Relaxed structures: Rb2SbBr6

Films of Rb2SbBr6 with (111) faces were cut to different thicknesses. Each has the bulk's composition, and bare surfaces. Indices refer to the conventional cell of the ordered crystal (Fm-3m). The in-plane lattice was held at the bulk's, and all atoms relaxed.

The (111) surface of Rb2SbBr6 (Fm-3m), 6.1 Å film, relaxed in PBEsol (Quantum ESPRESSO):
9
Lattice="7.5097 0 0 -3.7548 6.5036 0 0 0 16.092" pbc="T T F"
Br 1.839 1.061 6.517
Br 5.671 1.061 6.517
Br 3.755 4.381 6.517
Rb 0 4.336 6.806
Sb 3.755 2.168 8.046
Rb 0 0 9.286
Br -1.839 3.274 9.575
Br 1.839 3.274 9.575
Br 0 6.459 9.575

The (111) surface of Rb2SbBr6 (Fm-3m), 12.3 Å film, relaxed in PBEsol (Quantum ESPRESSO):
18
Lattice="7.5097 0 0 -3.7548 6.5036 0 0 0 22.221" pbc="T T F"
Br 1.815 1.048 6.531
Br 5.695 1.048 6.531
Br 3.755 4.408 6.531
Rb 0 4.336 6.852
Sb 3.755 2.168 7.993
Rb 0 0 9.582
Br 3.755 0 9.599
Br -1.877 3.252 9.599
Br 1.877 3.252 9.599
Br 0 2.168 12.622
Rb 3.755 2.168 12.639
Br -1.877 5.42 12.622
Br 1.877 5.42 12.622
Sb 0 0 14.229
Rb 0 4.336 15.369
Br 1.94 1.12 15.69
Br 5.57 1.12 15.69
Br 3.755 4.264 15.69

The (111) surface of Rb2SbBr6 (Fm-3m), 18.4 Å film, relaxed in PBEsol (Quantum ESPRESSO):
27
Lattice="7.5097 0 0 -3.7548 6.5036 0 0 0 28.3501" pbc="T T F"
Br 1.815 1.048 6.519
Br 5.695 1.048 6.519
Br 3.755 4.408 6.519
Rb 0 4.336 6.845
Sb 3.755 2.168 7.981
Rb 0 0 9.576
Br 3.755 0 9.59
Br -1.877 3.252 9.59
Br 1.877 3.252 9.59
Br 0 2.191 12.63
Rb 3.755 2.168 12.636
Br -1.858 5.408 12.63
Br 1.858 5.408 12.63
Sb 0 0 14.175
Br 1.897 1.095 15.72
Br 5.613 1.095 15.72
Rb 0 4.336 15.714
Br 3.755 4.313 15.72
Rb 0 0 18.775
Br 3.755 0 18.76
Br -1.878 3.252 18.76
Br 1.878 3.252 18.76
Sb 0 4.336 20.369
Rb 3.755 2.168 21.505
Br 0 2.096 21.831
Br -1.94 5.456 21.831
Br 1.94 5.456 21.831
